Relaxed structures: Sn2Ge2SeTe3

One point defect at a time was put into Sn2Ge2SeTe3: Se vacancy; Se-on-Sn antisite (3-fold site). The perfect cell has 32 atoms. Its lattice was held, and the atoms relaxed.

Sn2Ge2SeTe3 (R3m), relaxed in r2SCAN:
{"group": "R3m", "cell": {"a": 4.268, "c": 44.642}, "sites": [["Ge", "3a", 0, 0, 0.2505], ["Ge", "3a", 0, 0, 0.5036], ["Se", "3a", 0, 0, 0.1247], ["Sn", "3a", 0, 0, 0.0028], ["Sn", "3a", 0, 0, 0.7602], ["Te", "3a", 0, 0, 0.3736], ["Te", "3a", 0, 0, 0.6157], ["Te", "3a", 0, 0, 0.8688]]}

A neutral Se vacancy in Sn2Ge2SeTe3 (R3m), 32-atom cell, relaxed in r2SCAN:
{"group": "R3m", "cell": {"a": 8.535, "c": 44.642}, "sites": [["Ge", "3a", 0, 0, 0.4976], ["Ge", "3a", 0, 0, 0.75], ["Ge", "9b", 0.0068, 0.5034, 0.4978], ["Ge", "9b", 0.1668, 0.3337, 0.0831], ["Se", "9b", 0.1683, 0.3365, 0.21], ["Sn", "3a", 0, 0, 0.2408], ["Sn", "3a", 0, 0, 0.9982], ["Sn", "9b", 0.171, 0.3419, 0.3291], ["Sn", "9b", 0.1722, 0.3443, 0.5712], ["Te", "3a", 0, 0, 0.1329], ["Te", "3a", 0, 0, 0.3829], ["Te", "3a", 0, 0, 0.6191], ["Te", "9b", 0.0003, 0.5002, 0.627], ["Te", "9b", 0.1669, 0.3338, 0.4654], ["Te", "9b", 0.167, 0.334, 0.7183]]}

A neutral Se vacancy in Sn2Ge2SeTe3 (R3m), 32-atom cell, relaxed in PBEsol:
{"group": "R3m", "cell": {"a": 8.477, "c": 42.353}, "sites": [["Ge", "3a", 0, 0, 0.5005], ["Ge", "3a", 0, 0, 0.7528], ["Ge", "9b", 0.0019, 0.5009, 0.5003], ["Ge", "9b", 0.168, 0.3359, 0.085], ["Se", "9b", 0.1685, 0.337, 0.2072], ["Sn", "3a", 0, 0, 0.2413], ["Sn", "3a", 0, 0, 0.9993], ["Sn", "9b", 0.1703, 0.3406, 0.331], ["Sn", "9b", 0.1778, 0.3556, 0.5712], ["Te", "3a", 0, 0, 0.1317], ["Te", "3a", 0, 0, 0.3822], ["Te", "3a", 0, 0, 0.619], ["Te", "9b", 0.0016, 0.5008, 0.3835], ["Te", "9b", 0.0016, 0.5008, 0.6243], ["Te", "9b", 0.1669, 0.3338, 0.4645]]}

A neutral Se-on-Sn antisite (3-fold site) in Sn2Ge2SeTe3 (R3m), 32-atom cell, relaxed in r2SCAN:
32
Lattice="8.5355 0 0 -4.2677 -7.392 0 0 -4.928 -14.8808" pbc="T T T"
Te -0.001 -9.858 -12.611
Te 4.27 -9.857 -12.607
Te 2.129 -6.16 -12.595
Te 6.401 -6.166 -12.607
Ge -2.179 -11.067 -11.201
Ge 2.149 -11.1 -11.199
Ge -0.044 -7.368 -11.201
Ge 4.139 -7.321 -10.989
Te 2.233 -8.634 -9.085
Te 4.323 -5.014 -9.085
Te -2.119 -8.636 -9.005
Te 0.027 -4.947 -9.039
Ge 2.213 -6.208 -7.656
Ge 4.254 -9.85 -7.634
Ge 6.387 -6.155 -7.634
Ge -0.196 -9.746 -7.303
Se 0.041 -7.679 -5.729
Se 2.4 -3.592 -5.729
Se 4.266 -7.394 -5.568
Se 6.438 -3.72 -5.493
Sn -2.087 -8.654 -4.198
Sn 2.126 -8.581 -4.154
Sn 4.224 -4.947 -4.154
Se -0.406 -4.696 -4.212
Te 2.109 -6.148 -1.766
Te 4.255 -2.459 -1.764
Te -2.164 -6.154 -1.724
Te -0.023 -2.445 -1.724
Sn -0.037 -7.386 -0.081
Sn 4.238 -7.377 -0.08
Sn 2.108 -3.672 -0.081
Sn 6.374 -3.683 -0.053

A neutral Se-on-Sn antisite (3-fold site) in Sn2Ge2SeTe3 (R3m), 32-atom cell, relaxed in PBEsol:
32
Lattice="8.4772 0 0 -4.2386 -7.3415 0 0 -4.8943 -14.1178" pbc="T T T"
Te 0.016 -9.801 -12.001
Te 4.249 -9.795 -12.002
Te 2.121 -6.122 -12.021
Te 6.366 -6.128 -12.002
Ge -0.043 -7.308 -10.531
Ge 2.066 -3.654 -10.531
Ge 6.355 -3.672 -10.518
Ge 4.137 -7.286 -10.405
Te -2.101 -8.579 -8.622
Te 2.198 -8.583 -8.614
Te 4.29 -4.958 -8.614
Te 0.031 -4.915 -8.586
Ge 4.228 -9.772 -7.113
Ge 2.148 -6.137 -7.114
Ge 6.335 -6.121 -7.113
Ge -0.179 -9.688 -6.934
Se 0.022 -7.547 -5.46
Se 2.306 -3.592 -5.46
Se 4.258 -7.356 -5.367
Se 6.447 -3.725 -5.359
Se -0.322 -4.711 -4.028
Sn -2.114 -8.571 -3.892
Sn 2.103 -8.525 -3.883
Sn 4.193 -4.905 -3.883
Te 2.062 -6.088 -1.84
Te 4.248 -2.456 -1.774
Te -2.132 -6.114 -1.746
Te -0.012 -2.442 -1.746
Sn 4.203 -7.324 -0.09
Sn -0.04 -7.327 -0.023
Sn 6.337 -3.661 -0.006
Sn 2.084 -3.648 -0.023
